Relaxed structures: TaCo3

Films of TaCo3 with (0001) faces were cut to different thicknesses. Each has the bulk's composition, and bare surfaces. The in-plane lattice was held at the bulk's, and all atoms relaxed.

TaCo3 (P63/mmc), relaxed in PBEsol:
{"group": "P6_3/mmc", "cell": {"a": 5.1, "c": 4.101}, "sites": [["Co", "6h", 0.158, 0.316, 0.75], ["Ta", "2c", "1/3", "2/3", 0.25]]}

The (0001) surface of TaCo3 (P63/mmc), 4.1 Å film, spin-polarized, relaxed in PBEsol:
8
Lattice="5.1005 0 0 -2.5502 4.4172 0 0 0 15.0504" pbc="T T F"
Co 0 1.455 6.532
Co -1.29 3.69 6.532
Co 1.29 3.69 6.532
Ta 2.55 1.472 6.601
Ta 0 2.945 8.449
Co 1.26 0.728 8.519
Co 3.84 0.728 8.519
Co 2.55 2.962 8.519

The (0001) surface of TaCo3 (P63/mmc), 4.1 Å film, spin-polarized, relaxed in r2SCAN:
8
Lattice="5.1145 0 0 -2.5572 4.4293 0 0 0 15.0504" pbc="T T F"
Co 0 1.447 6.505
Co -1.304 3.706 6.505
Co 1.304 3.706 6.505
Ta 2.557 1.476 6.624
Ta 0 2.953 8.426
Co 1.253 0.724 8.545
Co 3.861 0.724 8.545
Co 2.557 2.982 8.545

The (0001) surface of TaCo3 (P63/mmc), 6.2 Å film, spin-polarized, relaxed in PBEsol:
12
Lattice="5.1005 0 0 -2.5502 4.4172 0 0 0 17.1007" pbc="T T F"
Co 0 1.455 6.512
Co -1.29 3.69 6.512
Co 1.29 3.69 6.512
Ta 2.55 1.472 6.589
Co 1.234 0.713 8.55
Co 3.866 0.713 8.55
Ta 0 2.945 8.55
Co 2.55 2.992 8.55
Ta 2.55 1.472 10.512
Co 0 1.455 10.589
Co -1.29 3.69 10.589
Co 1.29 3.69 10.589

The (0001) surface of TaCo3 (P63/mmc), 6.2 Å film, spin-polarized, relaxed in r2SCAN:
12
Lattice="5.1145 0 0 -2.5572 4.4293 0 0 0 17.1007" pbc="T T F"
Co 0 1.456 6.478
Co -1.296 3.701 6.478
Co 1.296 3.701 6.478
Ta 2.557 1.476 6.58
Co 1.238 0.715 8.55
Co 3.876 0.715 8.55
Ta 0 2.953 8.55
Co 2.557 3 8.55
Ta 2.557 1.476 10.521
Co 0 1.456 10.623
Co -1.296 3.701 10.623
Co 1.296 3.701 10.623

The (0001) surface of TaCo3 (P63/mmc), 8.2 Å film, spin-polarized, relaxed in PBEsol:
16
Lattice="5.1005 0 0 -2.5502 4.4172 0 0 0 19.1511" pbc="T T F"
Co 0 1.458 6.499
Co -1.287 3.688 6.499
Co 1.287 3.688 6.499
Ta 2.55 1.472 6.604
Co 1.225 0.707 8.525
Co 3.876 0.707 8.525
Co 2.55 3.003 8.525
Ta 0 2.945 8.555
Co 0 1.414 10.626
Ta 2.55 1.472 10.596
Co -1.326 3.71 10.626
Co 1.326 3.71 10.626
Ta 0 2.945 12.547
Co 1.263 0.729 12.653
Co 3.838 0.729 12.653
Co 2.55 2.959 12.653

The (0001) surface of TaCo3 (P63/mmc), 10.3 Å film, spin-polarized, relaxed in PBEsol:
20
Lattice="5.1005 0 0 -2.5502 4.4172 0 0 0 21.2014" pbc="T T F"
Co 0 1.457 6.494
Co -1.289 3.689 6.494
Co 1.289 3.689 6.494
Ta 2.55 1.472 6.586
Co 1.224 0.707 8.506
Co 3.876 0.707 8.506
Co 2.55 3.003 8.506
Ta 0 2.945 8.59
Co 0 1.397 10.601
Ta 2.55 1.472 10.601
Co -1.34 3.719 10.601
Co 1.34 3.719 10.601
Ta 0 2.945 12.611
Co 1.224 0.707 12.695
Co 3.876 0.707 12.695
Co 2.55 3.003 12.695
Ta 2.55 1.472 14.615
Co 0 1.457 14.708
Co -1.289 3.689 14.708
Co 1.289 3.689 14.708

The (0001) surface of TaCo3 (P63/mmc), 10.3 Å film, spin-polarized, relaxed in r2SCAN:
20
Lattice="5.1145 0 0 -2.5572 4.4293 0 0 0 21.2014" pbc="T T F"
Co 0 1.459 6.454
Ta 2.557 1.476 6.545
Co -1.293 3.7 6.454
Co 1.293 3.7 6.454
Co 1.233 0.712 8.489
Co 3.882 0.712 8.489
Co 2.557 3.006 8.489
Ta 0 2.953 8.586
Co 0 1.403 10.601
Ta 2.557 1.476 10.601
Co -1.342 3.728 10.601
Co 1.342 3.728 10.601
Ta 0 2.953 12.615
Co 1.233 0.712 12.712
Co 3.882 0.712 12.712
Co 2.557 3.006 12.712
Co 0 1.459 14.747
Ta 2.557 1.476 14.657
Co -1.293 3.7 14.747
Co 1.293 3.7 14.747
